Relaxed structures: Nb5C2N3

In Nb5C2N3, every Nb atom was replaced by V or Ta. Each began in the structure of Nb5C2N3, and the atoms and the lattice relaxed within its symmetry.

V5C2N3 (R-3m), held on the lattice of Nb5C2N3, spin-polarized, relaxed in PBE (VASP):
{"group": "R-3m", "cell": {"a": 3.148, "c": 38.41}, "sites": [["C", "6c", 0, 0, 0.2002], ["N", "3a", 0, 0, 0], ["N", "6c", 0, 0, 0.3983], ["V", "3b", 0, 0, 0.5], ["V", "6c", 0, 0, 0.1037], ["V", "6c", 0, 0, 0.2994]]}
